Relaxed structures: Sc8P3S4O

In Sc8P3S4O, one P atom in 6 was replaced by C, As or Se. All runs used one cell of 32 atoms, in which the atoms and the lattice relaxed.

Sc8P3S4O (R-3m), relaxed in r2SCAN:
{"group": "R-3m", "cell": {"a": 7.292, "c": 18.059}, "sites": [["O", "3b", 0, 0, 0.5], ["P", "9d", 0, 0.5, 0.5], ["S", "3a", 0, 0, 0], ["S", "9e", 0, 0.5, 0], ["Sc", "6c", 0, 0, 0.2469], ["Sc", "18h", 0.0132, 0.5066, 0.2433]]}

Sc8P3S4O (R-3m), relaxed in PBEsol:
{"group": "R-3m", "cell": {"a": 7.212, "c": 17.819}, "sites": [["O", "3b", 0, 0, 0.5], ["P", "9d", 0, 0.5, 0.5], ["S", "3a", 0, 0, 0], ["S", "9e", 0, 0.5, 0], ["Sc", "6c", 0, 0, 0.2481], ["Sc", "18h", 0.0155, 0.5078, 0.2439]]}

Sc8P3S4O (R-3m), relaxed in HSE06:
{"group": "R-3m", "cell": {"a": 7.265, "c": 18.015}, "sites": [["O", "3b", 0, 0, 0.5], ["P", "9d", 0, 0.5, 0.5], ["S", "3a", 0, 0, 0], ["S", "9e", 0, 0.5, 0], ["Sc", "6c", 0, 0, 0.2466], ["Sc", "18h", 0.013, 0.5065, 0.2431]]}

Sc8P3S4O (R-3m), relaxed in HISS:
{"group": "R-3m", "cell": {"a": 7.255, "c": 18.001}, "sites": [["O", "3b", 0, 0, 0.5], ["P", "9d", 0, 0.5, 0.5], ["S", "3a", 0, 0, 0], ["S", "9e", 0, 0.5, 0], ["Sc", "6c", 0, 0, 0.2461], ["Sc", "18h", 0.012, 0.506, 0.2429]]}

C substituting for P in Sc8P3S4O (R-3m), 1 in 6, relaxed in r2SCAN:
{"group": "C2/m", "cell": {"a": 12.54, "b": 7.23, "c": 12.68, "beta": 109.15}, "sites": [["C", "2a", 0, 0, 0], ["O", "2b", 0, 0.5, 0], ["O", "2c", 0, 0, 0.5], ["P", "2d", 0, 0.5, 0.5], ["P", "4e", 0.25, 0.25, 0], ["P", "4f", 0.25, 0.25, 0.5], ["S", "4i", 0.2485, 0.5, 0.2435], ["S", "4i", 0.2494, 0.5, 0.7509], ["S", "8j", 0, 0.2495, 0.2489], ["Sc", "4i", 0.116, 0, 0.889], ["Sc", "4i", 0.1185, 0.5, 0.8898], ["Sc", "4i", 0.1225, 0, 0.3824], ["Sc", "4i", 0.1273, 0.5, 0.3775], ["Sc", "8j", 0.1106, 0.2357, 0.108], ["Sc", "8j", 0.1185, 0.2372, 0.6159]]}

C substituting for P in Sc8P3S4O (R-3m), 1 in 6, relaxed in PBEsol:
{"group": "C2/m", "cell": {"a": 12.411, "b": 7.145, "c": 12.515, "beta": 109.17}, "sites": [["C", "2a", 0, 0, 0], ["O", "2b", 0, 0.5, 0], ["O", "2c", 0, 0, 0.5], ["P", "2d", 0, 0.5, 0.5], ["P", "4e", 0.25, 0.25, 0], ["P", "4f", 0.25, 0.25, 0.5], ["S", "4i", 0.248, 0.5, 0.2421], ["S", "4i", 0.2489, 0.5, 0.7507], ["S", "8j", 0.0001, 0.2497, 0.7512], ["Sc", "4i", 0.1156, 0, 0.8878], ["Sc", "4i", 0.1175, 0.5, 0.8888], ["Sc", "4i", 0.1211, 0, 0.3816], ["Sc", "4i", 0.1269, 0.5, 0.376], ["Sc", "8j", 0.1107, 0.2369, 0.1088], ["Sc", "8j", 0.1184, 0.2358, 0.6167]]}

C substituting for P in Sc8P3S4O (R-3m), 1 in 6, relaxed in HSE06:
{"group": "C2/m", "cell": {"a": 12.496, "b": 7.204, "c": 12.65, "beta": 109.15}, "sites": [["C", "2a", 0, 0, 0], ["O", "2b", 0, 0.5, 0], ["O", "2c", 0, 0, 0.5], ["P", "2d", 0, 0.5, 0.5], ["P", "4e", 0.25, 0.25, 0], ["P", "4f", 0.25, 0.25, 0.5], ["S", "4i", 0.2485, 0.5, 0.2435], ["S", "4i", 0.249, 0.5, 0.7506], ["S", "8j", 0.0001, 0.2496, 0.249], ["Sc", "4i", 0.1158, 0, 0.8895], ["Sc", "4i", 0.1185, 0.5, 0.8905], ["Sc", "4i", 0.123, 0, 0.3822], ["Sc", "4i", 0.1274, 0.5, 0.378], ["Sc", "8j", 0.1105, 0.2349, 0.1077], ["Sc", "8j", 0.1183, 0.2372, 0.6155]]}

C substituting for P in Sc8P3S4O (R-3m), 1 in 6, relaxed in HISS:
{"group": "C2/m", "cell": {"a": 12.478, "b": 7.194, "c": 12.638, "beta": 109.14}, "sites": [["C", "2a", 0, 0, 0], ["O", "2b", 0, 0.5, 0], ["O", "2c", 0, 0, 0.5], ["P", "2d", 0, 0.5, 0.5], ["P", "4e", 0.25, 0.25, 0], ["P", "4f", 0.25, 0.25, 0.5], ["S", "4i", 0.2485, 0.5, 0.2438], ["S", "4i", 0.2494, 0.5, 0.7507], ["S", "8j", 0.0001, 0.2494, 0.2491], ["Sc", "4i", 0.116, 0, 0.89], ["Sc", "4i", 0.1194, 0.5, 0.8903], ["Sc", "4i", 0.1233, 0, 0.3829], ["Sc", "4i", 0.1276, 0.5, 0.3786], ["Sc", "8j", 0.1103, 0.235, 0.1072], ["Sc", "8j", 0.1186, 0.2382, 0.6154]]}

As substituting for P in Sc8P3S4O (R-3m), 1 in 6, relaxed in r2SCAN:
{"group": "C2/m", "cell": {"a": 12.662, "b": 7.316, "c": 12.769, "beta": 109.34}, "sites": [["As", "2d", 0, 0.5, 0.5], ["O", "2b", 0, 0.5, 0], ["O", "2c", 0, 0, 0.5], ["P", "2a", 0, 0, 0], ["P", "4e", 0.25, 0.25, 0], ["P", "4f", 0.25, 0.25, 0.5], ["S", "4i", 0.2491, 0.5, 0.2475], ["S", "4i", 0.25, 0, 0.2498], ["S", "8j", 0, 0.2499, 0.7501], ["Sc", "4i", 0.122, 0.5, 0.8849], ["Sc", "4i", 0.1222, 0, 0.3847], ["Sc", "4i", 0.1264, 0, 0.8799], ["Sc", "4i", 0.1293, 0.5, 0.377], ["Sc", "8j", 0.1181, 0.26, 0.1145], ["Sc", "8j", 0.1206, 0.2339, 0.6171]]}

As substituting for P in Sc8P3S4O (R-3m), 1 in 6, relaxed in PBEsol:
{"group": "C2/m", "cell": {"a": 12.519, "b": 7.237, "c": 12.602, "beta": 109.4}, "sites": [["As", "2a", 0, 0, 0], ["O", "2b", 0, 0.5, 0], ["O", "2c", 0, 0, 0.5], ["P", "2d", 0, 0.5, 0.5], ["P", "4e", 0.25, 0.25, 0], ["P", "4f", 0.25, 0.25, 0.5], ["S", "4i", 0.2491, 0, 0.7473], ["S", "4i", 0.2498, 0, 0.2501], ["S", "8j", 0, 0.2501, 0.7498], ["Sc", "4i", 0.1204, 0, 0.3843], ["Sc", "4i", 0.1208, 0.5, 0.8836], ["Sc", "4i", 0.1258, 0.5, 0.3783], ["Sc", "4i", 0.1287, 0, 0.8752], ["Sc", "8j", 0.1179, 0.2385, 0.6155], ["Sc", "8j", 0.1201, 0.268, 0.1179]]}

As substituting for P in Sc8P3S4O (R-3m), 1 in 6, relaxed in HSE06:
{"group": "C2/m", "cell": {"a": 12.613, "b": 7.29, "c": 12.732, "beta": 109.33}, "sites": [["As", "2a", 0, 0, 0], ["O", "2b", 0, 0.5, 0], ["O", "2c", 0, 0, 0.5], ["P", "2d", 0, 0.5, 0.5], ["P", "4e", 0.25, 0.25, 0], ["P", "4f", 0.25, 0.25, 0.5], ["S", "4i", 0.2491, 0, 0.7473], ["S", "4i", 0.25, 0.5, 0.7499], ["S", "8j", 0, 0.2501, 0.2501], ["Sc", "4i", 0.1222, 0.5, 0.8851], ["Sc", "4i", 0.1222, 0, 0.3852], ["Sc", "4i", 0.1266, 0.5, 0.3803], ["Sc", "4i", 0.1296, 0, 0.8772], ["Sc", "8j", 0.118, 0.24, 0.6143], ["Sc", "8j", 0.1207, 0.2663, 0.117]]}

As substituting for P in Sc8P3S4O (R-3m), 1 in 6, relaxed in HISS:
{"group": "C2/m", "cell": {"a": 12.597, "b": 7.279, "c": 12.721, "beta": 109.31}, "sites": [["As", "2a", 0, 0, 0], ["O", "2b", 0, 0.5, 0], ["O", "2c", 0, 0, 0.5], ["P", "2d", 0, 0.5, 0.5], ["P", "4e", 0.25, 0.25, 0], ["P", "4f", 0.25, 0.25, 0.5], ["S", "4i", 0.249, 0, 0.7474], ["S", "4i", 0.2498, 0.5, 0.7499], ["S", "8j", 0, 0.2501, 0.2501], ["Sc", "4i", 0.1227, 0.5, 0.8857], ["Sc", "4i", 0.1229, 0, 0.3854], ["Sc", "4i", 0.1269, 0.5, 0.381], ["Sc", "4i", 0.1299, 0, 0.8779], ["Sc", "8j", 0.1181, 0.2407, 0.6139], ["Sc", "8j", 0.1211, 0.2652, 0.1168]]}

Se substituting for P in Sc8P3S4O (R-3m), 1 in 6, relaxed in r2SCAN:
{"group": "C2/m", "cell": {"a": 12.657, "b": 7.325, "c": 12.751, "beta": 109.45}, "sites": [["O", "2b", 0, 0.5, 0], ["O", "2c", 0, 0, 0.5], ["P", "2d", 0, 0.5, 0.5], ["P", "4e", 0.25, 0.25, 0], ["P", "4f", 0.25, 0.25, 0.5], ["S", "4i", 0.2481, 0, 0.2491], ["S", "4i", 0.2491, 0, 0.7462], ["S", "8j", 0.0003, 0.2492, 0.7508], ["Sc", "4i", 0.121, 0, 0.3857], ["Sc", "4i", 0.1233, 0.5, 0.8837], ["Sc", "4i", 0.1262, 0.5, 0.3794], ["Sc", "4i", 0.1329, 0, 0.8759], ["Sc", "8j", 0.1187, 0.2402, 0.6153], ["Sc", "8j", 0.1214, 0.2745, 0.117], ["Se", "2a", 0, 0, 0]]}

Se substituting for P in Sc8P3S4O (R-3m), 1 in 6, relaxed in PBEsol:
{"group": "C2/m", "cell": {"a": 12.51, "b": 7.247, "c": 12.588, "beta": 109.52}, "sites": [["O", "2b", 0, 0.5, 0], ["O", "2c", 0, 0, 0.5], ["P", "2d", 0, 0.5, 0.5], ["P", "4e", 0.25, 0.25, 0], ["P", "4f", 0.25, 0.25, 0.5], ["S", "4i", 0.2479, 0, 0.249], ["S", "4i", 0.2492, 0, 0.7461], ["S", "8j", 0.0002, 0.2492, 0.7505], ["Sc", "4i", 0.1194, 0, 0.3852], ["Sc", "4i", 0.1215, 0.5, 0.8828], ["Sc", "4i", 0.1255, 0.5, 0.3778], ["Sc", "4i", 0.1317, 0, 0.8742], ["Sc", "8j", 0.1185, 0.2388, 0.6162], ["Sc", "8j", 0.1204, 0.2754, 0.1176], ["Se", "2a", 0, 0, 0]]}

Se substituting for P in Sc8P3S4O (R-3m), 1 in 6, relaxed in HSE06:
{"group": "C2/m", "cell": {"a": 12.607, "b": 7.302, "c": 12.709, "beta": 109.47}, "sites": [["O", "2b", 0, 0.5, 0], ["O", "2c", 0, 0, 0.5], ["P", "2d", 0, 0.5, 0.5], ["P", "4e", 0.25, 0.25, 0], ["P", "4f", 0.25, 0.25, 0.5], ["S", "4i", 0.2478, 0, 0.249], ["S", "4i", 0.2491, 0, 0.7459], ["S", "8j", 0.0003, 0.2491, 0.7508], ["Sc", "4i", 0.1209, 0, 0.3862], ["Sc", "4i", 0.1233, 0.5, 0.8839], ["Sc", "4i", 0.1263, 0.5, 0.3795], ["Sc", "4i", 0.1334, 0, 0.8761], ["Sc", "8j", 0.119, 0.2404, 0.6155], ["Sc", "8j", 0.121, 0.2756, 0.1165], ["Se", "2a", 0, 0, 0]]}

Se substituting for P in Sc8P3S4O (R-3m), 1 in 6, relaxed in HISS:
{"group": "C2/m", "cell": {"a": 12.591, "b": 7.289, "c": 12.695, "beta": 109.44}, "sites": [["O", "2b", 0, 0.5, 0], ["O", "2c", 0, 0, 0.5], ["P", "2d", 0, 0.5, 0.5], ["P", "4e", 0.25, 0.25, 0], ["P", "4f", 0.25, 0.25, 0.5], ["S", "4i", 0.2482, 0, 0.2491], ["S", "4i", 0.2489, 0, 0.7458], ["S", "8j", 0.0003, 0.2492, 0.7509], ["Sc", "4i", 0.1219, 0, 0.386], ["Sc", "4i", 0.1235, 0.5, 0.885], ["Sc", "4i", 0.1266, 0.5, 0.3802], ["Sc", "4i", 0.1339, 0, 0.8769], ["Sc", "8j", 0.119, 0.2407, 0.615], ["Sc", "8j", 0.122, 0.2742, 0.1167], ["Se", "2a", 0, 0, 0]]}
